Crystal record: Ti2RuCu (P21/m)

Ti2RuCu was derived from Ti2CoCu (P21/m; itself made from TiCu by substitution) by replacing Co by Ru.

Method
We optimised the atoms and lattice with plane-wave LDA, keeping the symmetry. For comparison we relaxed it with the machine-learned potential PET-OMat-S and r2SCAN.

Computing times, on virtual CPUs of a shared Intel Xeon (Granite Rapids) server
Method | k-points | One run
LDA | 7×13×7 | 3.1 min on 2 CPUs
r2SCAN | 7×13×7 | 2.3 min on 2 CPUs
PET-OMat-S | n/a | under 1 s on 1 CPU
One run is the wall time to compute the 8-atom cell from scratch, at fixed geometry with those k-points, plus any analysis of its bands, orbitals and charges, which differs between methods.

The density of states is a broadened average over interpolated bands, and can be 20% or more from the value at the Fermi level itself.

Structure
The crystal is monoclinic (P21/m). Its primitive cell in POSCAR format:
Ti2RuCu
1.0
6.109 0 0.0273
0 3.044 0
-3.0265 0 5.9521
Ti Ru Cu
4 2 2
Direct
0.7014 0.75 0.6461
0.2986 0.25 0.3539
0.1987 0.75 0.6488
0.8013 0.25 0.3512
0.9564 0.75 0.1531
0.0436 0.25 0.8469
0.4322 0.75 0.1113
0.5678 0.25 0.8887

Stability
At 0 K, LDA finds no imaginary vibration at the zone centre.

Properties
Property | LDA | PET-OMat-S | r2SCAN
Formation energy (eV/atom) | −0.215 | −0.207 | −0.230
Volume per atom (Å³) | 13.87 | 14.87 | 14.71
Bulk modulus (GPa) | n/a | 133 | n/a
Density of states at E_F (states/eV per atom) | 0.82 | n/a | 0.84
Highest phonon at Γ (cm⁻¹) | 308 | 279 | n/a

It has no band gap in LDA, and the states at the Fermi level are mainly Ti d and Ru d.